Relaxed structures: H6CoN2Cl2

One point defect at a time was put into H6CoN2Cl2: Cl-on-N antisite; Cl vacancy; N-on-Cl antisite. The perfect cell has 44 atoms. Its lattice was held, and the atoms relaxed.

H6CoN2Cl2 (Imma), spin-polarized, relaxed in PBEsol (VASP):
{"group": "Imma", "cell": {"a": 7.149, "b": 7.697, "c": 7.683}, "sites": [["Cl", "8i", 0.2422, 0.25, 0.4568], ["Co", "4e", 0, 0.25, 0.2404], ["H", "8h", 0, 0.0596, 0.6454], ["H", "16j", 0.1144, 0.0483, 0.8333], ["N", "8h", 0, 0.0009, 0.766]]}

A neutral Cl vacancy in H6CoN2Cl2 (Imma), 44-atom cell, spin-polarized, relaxed in PBEsol (VASP):
43
Lattice="7.1489 0 0 0 0 -7.6827 0 7.697 0" pbc="T T T"
Cl 5.253 1.924 -7.501
Cl 1.733 1.924 -7.348
H 0.817 4.26 -6.464
H 6.33 4.251 -6.476
H 3.552 4.404 -6.46
H 3.552 7.141 -6.46
H 0.817 7.286 -6.464
H 6.33 7.295 -6.476
Co 7.122 1.924 -5.984
N 7.148 3.865 -5.969
N 7.148 7.681 -5.969
Co 3.598 1.924 -5.865
N 3.561 3.899 -5.559
N 3.561 7.646 -5.559
H 4.393 4.245 -5.051
H 4.393 7.3 -5.051
H 2.765 4.285 -5.022
H 7.13 4.291 -5.029
H 2.765 7.261 -5.022
H 7.13 7.255 -5.029
Cl 5.817 1.924 -4.135
Cl 1.715 5.773 -3.536
Cl 5.449 5.773 -3.468
H 4.333 0.384 -2.679
H 6.996 0.455 -2.693
H 6.996 3.393 -2.693
H 4.333 3.464 -2.679
H 2.7 0.352 -2.425
H 2.7 3.496 -2.425
N 3.598 0.021 -2.048
N 3.598 3.827 -2.048
Co 3.599 5.773 -1.994
N 7.126 0.001 -1.773
N 7.126 3.848 -1.773
Co 0 5.773 -1.821
H 0.818 0.398 -1.321
H 0.818 3.451 -1.321
H 6.344 0.344 -1.186
H 6.344 3.504 -1.186
H 3.741 0.477 -1.131
H 3.741 3.371 -1.131
Cl 1.852 5.773 -0.359
Cl 5.295 5.773 -0.269

A neutral N-on-Cl antisite in H6CoN2Cl2 (Imma), 44-atom cell, spin-polarized, relaxed in PBEsol (VASP):
44
Lattice="7.1489 0 0 0 0 -7.6827 0 7.697 0" pbc="T T T"
Cl 5.252 1.924 -7.191
H 0.869 4.242 -6.557
H 0.869 7.304 -6.557
H 3.764 4.294 -6.52
H 3.764 7.252 -6.52
H 6.412 4.047 -6.262
H 6.412 7.498 -6.262
N 0.198 3.866 -5.867
N 0.198 7.679 -5.867
Co 3.182 1.924 -5.702
Co 0.407 1.924 -5.603
N 3.526 3.866 -5.61
N 3.526 7.679 -5.61
H 2.792 4.439 -5.161
H 2.792 7.106 -5.161
H 4.362 3.974 -5.013
H 0.3 4.425 -5.005
H 0.3 7.121 -5.005
H 4.362 7.571 -5.013
N 1.829 1.924 -4.737
Cl 5.676 1.924 -3.939
Cl 1.671 5.773 -3.638
Cl 5.375 5.773 -3.383
H 2.743 0.329 -2.661
H 2.743 3.519 -2.661
H 6.814 0.467 -2.648
H 6.814 3.381 -2.648
H 4.377 0.399 -2.531
H 4.377 3.449 -2.531
N 3.532 0.008 -2.081
N 3.532 3.841 -2.081
Co 3.543 5.773 -2.008
Co 7.063 5.773 -1.811
N 7.031 -0.001 -1.75
N 7.031 3.849 -1.75
H 0.753 0.417 -1.381
H 0.753 3.432 -1.381
H 3.425 0.481 -1.17
H 3.425 3.367 -1.17
H 6.299 0.323 -1.09
H 6.299 3.526 -1.09
Cl 1.782 5.773 -0.47
Cl 5.208 5.773 -0.168
Cl 1.895 1.924 -0.071
